Relaxed structures: W2MoSi6

Hydrostatic pressure was applied to W2MoSi6. The atoms and the lattice relaxed at each pressure.

W2MoSi6 (C222), at 2.5 GPa, relaxed in PBEsol (VASP):
{"group": "C222", "cell": {"a": 4.559, "b": 7.905, "c": 6.57}, "sites": [["Mo", "2c", 0, 0.5, 0.5], ["Si", "4h", 0, 0.1632, 0.5], ["Si", "8l", 0.2465, 0.0817, 0.1674], ["W", "4k", 0.25, 0.25, 0.8334]]}

W2MoSi6 (C222), at 5 GPa, relaxed in PBEsol (VASP):
{"group": "C222", "cell": {"a": 4.543, "b": 7.877, "c": 6.551}, "sites": [["Mo", "2c", 0, 0.5, 0.5], ["Si", "4h", 0, 0.1632, 0.5], ["Si", "8l", 0.2465, 0.0817, 0.1675], ["W", "4k", 0.25, 0.25, 0.8334]]}

W2MoSi6 (C222), at 10 GPa, relaxed in PBEsol (VASP):
{"group": "C222", "cell": {"a": 4.512, "b": 7.824, "c": 6.514}, "sites": [["Mo", "2c", 0, 0.5, 0.5], ["Si", "4h", 0, 0.1632, 0.5], ["Si", "8l", 0.2464, 0.0816, 0.1675], ["W", "4k", 0.25, 0.25, 0.8334]]}
